Relaxed structures: La4BiSb

Films of La4BiSb with (100) faces were cut to different thicknesses. Each has the bulk's composition, and bare surfaces. The in-plane lattice was held at the bulk's, and all atoms relaxed.

The (100) surface of La4BiSb (I4mm), 4.7 Å film, relaxed in PBE:
12
Lattice="18.3993 0 0 0 4.6898 0 0 0 15.3449" pbc="T T F"
La 0.008 0 6.14
La 9.289 0 6.33
La 3.391 2.345 6.498
La 14.902 2.345 6.648
Bi 6.867 2.345 6.75
Sb 11.541 2.345 6.937
Sb 2.341 0 8.408
Bi 16.066 0 8.595
La 5.702 0 8.696
La 12.591 0 8.847
La 0.09 2.345 9.015
La 9.208 2.345 9.205

The (100) surface of La4BiSb (I4mm), 7.0 Å film, relaxed in PBE:
18
Lattice="18.3993 0 0 0 4.6898 0 0 0 17.6898" pbc="T T F"
La 9.289 0 5.908
Bi 6.848 2.345 6.428
La 18.371 0 6.458
Sb 11.554 2.345 6.523
La 14.849 2.345 6.736
La 3.433 2.345 6.809
Sb 2.491 0 8.845
La 5.992 0 8.845
La 12.35 0 8.845
Bi 15.915 0 8.845
La 0.168 2.345 8.845
La 9.189 2.345 8.845
La 3.433 2.345 10.88
La 14.849 2.345 10.954
La 18.371 0 11.232
Sb 11.554 2.345 11.166
Bi 6.848 2.345 11.262
La 9.289 0 11.781

The (100) surface of La4BiSb (I4mm), 9.4 Å film, relaxed in PBE:
24
Lattice="18.3993 0 0 0 4.6898 0 0 0 20.0348" pbc="T T F"
La 9.287 0 6.218
La 0.023 0 6.41
Bi 6.859 2.345 6.586
La 14.807 2.345 6.619
La 3.51 2.345 6.655
Sb 11.566 2.345 6.729
La 0.048 2.345 8.613
Sb 2.529 0 8.681
Bi 15.829 0 8.695
La 5.936 0 8.924
La 12.396 0 9.01
La 9.205 2.345 9.083
La 0.006 0 10.951
La 3.197 2.345 11.025
La 15.136 2.345 11.111
Bi 6.629 2.345 11.34
La 9.248 0 11.422
Sb 11.729 2.345 11.354
Sb 2.367 0 13.306
La 5.607 0 13.415
La 12.709 0 13.38
Bi 16.059 0 13.448
La 9.223 2.345 13.625
La 0.088 2.345 13.816
